MgCoO3 (Pm-3m)

MgCoO3 was built from CaCoO3 (P4/mbm; itself made from SrCoO3 by substitution) by replacing Ca by Mg.

PBEsol: plane-wave DFT (VASP), gave the structure
SevenNet-0: machine-learned potential, relaxed for itself

Computing times, on virtual CPUs of a shared server
Method | k-points | One run
PBEsol (VASP) | 11×11×11 | 1.7 min on 1 CPU
SevenNet-0 | n/a | under 1 s on 1 CPU
One run is the wall time to compute the 5-atom cell from scratch, at fixed geometry with those k-points, plus any analysis of its bands, orbitals and charges, which differs between methods.

A machine-learned potential finds that this structure, once disturbed, distorts and gains at least 400 meV per atom. The density of states is a broadened average over interpolated bands, and can be 20% or more from the value at the Fermi level itself. PBEsol often misses the gap of magnetic compounds like this one. Bulk MgCoO3 was computed with parallel spins. At its relaxed geometry under PBEsol, the lower of two antiparallel starts ends about 85 meV per magnetic atom higher, and no other order was tried.

The crystal is cubic (Pm-3m). Its primitive cell in fractional coordinates:
a, b, c = 3.643, 3.643, 3.643 Å; α, β, γ = 90°, 90°, 90°
O 0.5 0 0
O 0 0.5 0
O 0.5 0.5 0.5
Mg 0 0 0.5
Co 0.5 0.5 0

Property | Method and value
Formation energy (eV/atom) | PBEsol gives −1.266
Spin moment per atom (μB) | PBEsol gives 0.47
Volume per atom (Å³) | PBEsol gives 9.67, SevenNet-0 gives 10.21
Density of states at E_F (states/eV per atom) | PBEsol gives 0.71

It has no band gap in PBEsol, and the states at the Fermi level are mainly Co d and O p.

At 0 K, SevenNet-0 finds it unstable against strain.